MnFePdNi9 (Amm2)

This crystal was modelled from MnFePtNi9 (Amm2; itself made from Ni3Fe by substitution) by replacing Pt by Pd.

How was it computed?
Structure relaxed by PBEsol in the program VASP. Also run on that structure: all-electron LDA (FLEUR). Relaxed separately: the machine-learned potential PET-OMat-S.

Computing times, on virtual CPUs of a shared server
Method | k-points | One run
PBEsol (VASP) | 8×6×6 | not given
LDA (FLEUR) | 8×6×6 | 38 min on 8 CPUs
PET-OMat-S | n/a | under 1 s on 1 CPU
One run is the wall time to compute the 12-atom cell from scratch, at fixed geometry with those k-points, plus any analysis of its bands, orbitals and charges, which differs between methods.

The density of states is a broadened average over interpolated bands, and can be 20% or more from the value at the Fermi level itself. The formation energy's elemental references include antiferromagnetic fcc Mn. The spins were started parallel, and another order may lie lower.

What does the calculation predict?
Property | PBEsol | PET-OMat-S | LDA
Formation energy (eV/atom) | −0.035 | −0.057 | n/a
Spin moment per atom (μB) | 0.96 | n/a | 0.87
Volume per atom (Å³) | 10.99 | 11.43 | n/a
Bulk modulus (GPa) | n/a | 182 | n/a
Density of states within 0.4 eV of E_F (states/eV per atom) | 1.16 | n/a | 1.27

It has no band gap in PBEsol, and the states at the Fermi level are mainly Ni d.

What is known of its stability?
At 0 K, PET-OMat-S finds no imaginary vibration in a supercell of 24 atoms.

Where are the atoms?
The crystal is orthorhombic (Amm2). Its primitive cell in extended XYZ format, in Å:
12
Lattice="0 3.5129 0 -2.5002 0 7.5101 2.5002 0 7.5101" pbc="T T T"
Mn 0 0 10.015
Fe 0 0 5.005
Ni 0 0 2.555
Ni 1.232 1.756 8.806
Ni -1.232 1.756 8.806
Ni 0 0 12.479
Ni 1.24 1.756 3.768
Ni -1.24 1.756 3.768
Ni 0 0 7.497
Ni -1.222 1.756 6.201
Ni 1.222 1.756 6.201
Pd 0 0 0